Relaxed structures: LaSF

In LaSF, a fraction x of the La atoms was replaced by Lu. Every composition used one cell of 12 atoms with 4 of these sites, and the atoms and the lattice relaxed.

LaSF (P63/mmc), relaxed in r2SCAN-L (VASP):
{"group": "P6_3/mmc", "cell": {"a": 4.164, "c": 7.749}, "sites": [["F", "2c", "1/3", "2/3", 0.25], ["La", "2d", "1/3", "2/3", 0.75], ["S", "2a", 0, 0, 0]]}

La3LuS4F4 (Imm2), relaxed in PBEsol (our DFT code):
{"group": "Imm2", "cell": {"a": 4.069, "b": 15.196, "c": 7.027}, "sites": [["F", "2a", 0, 0, 0.3184], ["F", "2b", 0, 0.5, 0.3525], ["F", "4d", 0, 0.2437, 0.6658], ["La", "2a", 0, 0, 0.6667], ["La", "4d", 0, 0.2509, 0.3327], ["Lu", "2b", 0, 0.5, 0.6718], ["S", "4d", 0, 0.1233, 0.0095], ["S", "4d", 0, 0.3795, 0.9872]]}

La3LuS4F4 (Imm2), relaxed in r2SCAN-L (VASP):
{"group": "Imm2", "cell": {"a": 4.098, "b": 15.339, "c": 7.076}, "sites": [["F", "2a", 0, 0, 0.318], ["F", "2b", 0, 0.5, 0.3529], ["F", "4d", 0, 0.2438, 0.6659], ["La", "2a", 0, 0, 0.6668], ["La", "4d", 0, 0.2506, 0.3328], ["Lu", "2b", 0, 0.5, 0.6722], ["S", "4d", 0, 0.1235, 0.0089], ["S", "4d", 0, 0.3796, 0.9875]]}

LaLuS2F2 (C2/m), unstable to distortion according to a learned potential, relaxed in PBEsol (our DFT code):
{"group": "C2/m", "cell": {"a": 16.557, "b": 3.991, "c": 6.885, "beta": 114.21}, "sites": [["F", "4i", 0.1202, 0, 0.4388], ["F", "4i", 0.1312, 0.5, 0.9848], ["La", "4i", 0.1256, 0, 0.7927], ["Lu", "4i", 0.1256, 0.5, 0.2977], ["S", "2a", 0, 0, 0], ["S", "2d", 0, 0.5, 0.5], ["S", "4i", 0.2472, 0.5, 0.7254]]}

LaLuS2F2 (C2/m), unstable to distortion according to a learned potential, relaxed in r2SCAN-L (VASP):
{"group": "C2/m", "cell": {"a": 16.69, "b": 4.021, "c": 6.934, "beta": 114.18}, "sites": [["F", "4i", 0.1203, 0, 0.439], ["F", "4i", 0.1311, 0.5, 0.9851], ["La", "4i", 0.125, 0, 0.7928], ["Lu", "4i", 0.126, 0.5, 0.2988], ["S", "2a", 0, 0, 0], ["S", "2d", 0, 0.5, 0.5], ["S", "4i", 0.247, 0.5, 0.726]]}

LaLu3S4F4 (Imm2), relaxed in PBEsol (our DFT code):
{"group": "Imm2", "cell": {"a": 3.909, "b": 14.936, "c": 6.768}, "sites": [["F", "2a", 0, 0, 0.6468], ["F", "2b", 0, 0.5, 0.6829], ["F", "4d", 0, 0.2557, 0.3339], ["La", "2b", 0, 0.5, 0.3335], ["Lu", "2a", 0, 0, 0.3279], ["Lu", "4d", 0, 0.2506, 0.6661], ["S", "4d", 0, 0.1269, 0.0142], ["S", "4d", 0, 0.3696, 0.9902]]}

LaLu3S4F4 (Imm2), relaxed in r2SCAN-L (VASP):
{"group": "Imm2", "cell": {"a": 3.938, "b": 15.052, "c": 6.818}, "sites": [["F", "2a", 0, 0, 0.6468], ["F", "2b", 0, 0.5, 0.6827], ["F", "4d", 0, 0.2556, 0.3339], ["La", "2b", 0, 0.5, 0.3334], ["Lu", "2a", 0, 0, 0.3278], ["Lu", "4d", 0, 0.2507, 0.6661], ["S", "4d", 0, 0.1268, 0.0139], ["S", "4d", 0, 0.3696, 0.9906]]}

LuSF (Cmcm), relaxed in r2SCAN (our DFT code):
{"group": "Cmcm", "cell": {"a": 3.844, "b": 6.655, "c": 7.503}, "sites": [["F", "4c", 0, 0.3334, 0.25], ["Lu", "4c", 0, 0.3332, 0.75], ["S", "4a", 0, 0, 0]]}

LuSF (Cmcm), relaxed in PBEsol (our DFT code):
{"group": "Cmcm", "cell": {"a": 3.824, "b": 6.621, "c": 7.411}, "sites": [["F", "4c", 0, 0.3334, 0.25], ["Lu", "4c", 0, 0.3332, 0.75], ["S", "4a", 0, 0, 0]]}

LuSF (Cmcm), relaxed in r2SCAN-L (VASP):
{"group": "Cmcm", "cell": {"a": 3.853, "b": 6.674, "c": 7.456}, "sites": [["F", "4c", 0, 0.3331, 0.25], ["Lu", "4c", 0, 0.3337, 0.75], ["S", "4a", 0, 0, 0]]}
